Computed properties of Sc2ZnAl (P4/mmm)

Sc2ZnAl was derived from Mn2ZnAl (P4/mmm; itself made from MnZn by substitution) by replacing Mn by Sc.

The geometry is from PBEsol (VASP, 500 eV cutoff) under symmetry constraints. Single-point runs followed with SCAN (VASP). Values from the machine-learned potential SevenNet-l3i5 follow a separate relaxation.

Computing times, on virtual CPUs of a shared server
Method | k-points | One run
PBEsol (VASP) | 13×13×5 | 77 s on 1 CPU
SCAN (VASP) | 13×13×5 | 6.5 min on 1 CPU
SevenNet-l3i5 | n/a | under 1 s on 1 CPU
One run is the wall time to compute the 4-atom cell from scratch, at fixed geometry with those k-points, plus any analysis of its bands, orbitals and charges, which differs between methods.

The cell's proportions changed by 25% as it relaxed. The density of states is a broadened average over interpolated bands, and can be 20% or more from the value at the Fermi level itself. The Fermi velocity is from interpolated bands, which at times puts it 10 to 20% too low.

{"space_group": "P4/mmm (No. 123)", "abc_angstrom": [3.298, 3.298, 6.778], "angles": [90, 90, 90], "sites": [["Al", "1d", 0.5, 0.5, 0.5], ["Sc", "2g", 0, 0, 0.2416], ["Zn", "1c", 0.5, 0.5, 0]]}

Formation energy (eV/atom): PBEsol gives −0.437, SevenNet-l3i5 gives −0.453
Volume per atom (Å³): PBEsol gives 18.43, SevenNet-l3i5 gives 18.91
Bulk modulus (GPa): SevenNet-l3i5 gives 81
Density of states at E_F (states/eV per atom): PBEsol gives 0.63, SCAN gives 0.57
Mean Fermi velocity (10⁵ m/s): PBEsol gives 3.2, SCAN gives 3.7

It has no band gap in PBEsol, and the states at the Fermi level are mainly Sc d.

At 0 K, SevenNet-l3i5 finds it unstable, with imaginary vibration in a supercell of 64 atoms (down to 48i cm⁻¹).